Crystal record: Ca2SCl2 (P-3m1)

The starting structure is a calculated one, made by putting other elements into a structure from the Materials Project or the Crystallography Open Database and relaxing it with the learned potential PET-OMat.

Method
HSE06+D3: hybrid DFT (VASP), gave the structure
r2SCAN+D3(BJ): meta-GGA DFT (our DFT code), relaxed for itself
RPA@r2SCAN: random-phase approximation (VASP), at the HSE06+D3 geometry

Computing times, on virtual CPUs of a shared AMD EPYC server
Method | k-points | One run
HSE06+D3 (VASP) | 4×4×2 | not given
r2SCAN+D3(BJ) (our DFT code) | 7×7×3 | 20 s on 1 CPU
r2SCAN+D3(BJ) (GPAW) | 7×7×3 | not given
TASK (VASP) | 7×7×3 | not given
PBE0 (Quantum ESPRESSO) | 4×4×2 | not given
RPA@r2SCAN (VASP) | n/a | not given
HSE06+BSE (VASP) | 8×8×3 | not given
One run is the wall time to compute the 5-atom cell from scratch, at fixed geometry with those k-points, plus any analysis of its bands, orbitals and charges, which differs between methods. Semilocal runs correct the energies, forces and stresses of HSE06+D3 (VASP) for a coarse k-mesh, and a single run's time leaves them out. The time of a method with +BSE in its name includes its semilocal bands and screening, but not the run whose gap it borrows. The RPA's time for a cell covers about twenty starts of its program, on the primitive cell and several k-meshes, which count as one run.

The formation energy's elemental references include the S8 molecule. The RPA's numerical error is about 5 meV per atom in a crystal with a clear gap and 15 in one without, or at times three times that, so it doesn't resolve smaller differences. HSE06+D3 (VASP): In tests on layered crystals, this functional mostly had a layer's own lattice within 1%, but put the layers 2 to 3% too far apart. The HSE06+D3 k-mesh is coarse, which can put its gap about 0.05 eV off.

Structure
{"space_group": "P-3m1 (No. 164)", "abc_angstrom": [4.066, 4.066, 9.131], "angles": [90, 90, 120], "sites": [["S", "1a", 0, 0, 0], ["Cl", "2d", 0.6667, 0.3333, 0.3324], ["Ca", "2d", 0.3333, 0.6667, 0.1795]]}

Ca has 3 Cl at 2.73 and 3 S at 2.86 Å.

Stability
At 0 K, HSE06+D3 finds no imaginary vibration at the zone centre.

Properties
Property | Method and value
Band gap (eV) | HSE06+D3 gives 4.86, r2SCAN+D3(BJ) gives 4.09
Formation energy (eV/atom) | r2SCAN+D3(BJ) gives −2.697, RPA@r2SCAN gives −2.624
Volume per atom (Å³) | HSE06+D3 gives 26.15, r2SCAN+D3(BJ) gives 25.38
Harmonic-mean electron mass (m_e) | r2SCAN+D3(BJ) gives 0.658
Harmonic-mean hole mass (m_e) | r2SCAN+D3(BJ) gives 1.03

In HSE06+D3 the gap is indirect; the valence edge is mainly S p; the conduction edge is mainly Ca d. Excitons were added by the Bethe-Salpeter equation (HSE06+BSE, in VASP), on r2SCAN bands moved rigidly to the gap of HSE06+D3. In tests, such excitons' binding energies lay 10 to 90% above those of published calculations. The ions are held still. In a polar crystal their screening weakens the real binding, at times severalfold if it is well under 1 eV. The equation's k-mesh and limited bands can put its refractive index 5% off, or 10% near the absorption edge. HSE06's gap is often 1 to 3 eV too narrow in a wide-gap crystal, and about 1 eV in a thin film, which puts the excitons too low by as much, and an index up to 15% too high. In HSE06+BSE, the lowest direct exciton's binding energy is 1.10 eV, the lowest bright exciton's energy is 4.33 eV and the mean refractive index at 589 nm is 1.98. The binding energy counts from the smallest direct gap, and that exciton is dark or weak. The cohesive energies that follow leave out zero-point motion and spin-orbit coupling. Auxiliary-field quantum Monte Carlo (AFQMC, in our DFT code with VASP) gives a cohesive energy of 4.49 ± 0.09 eV/atom at the HSE06+D3 geometry, while PBEsol gives 4.52, r2SCAN gives 4.56, Hartree-Fock gives 3.45 and the RPA on Hartree-Fock's orbitals gives 4.33.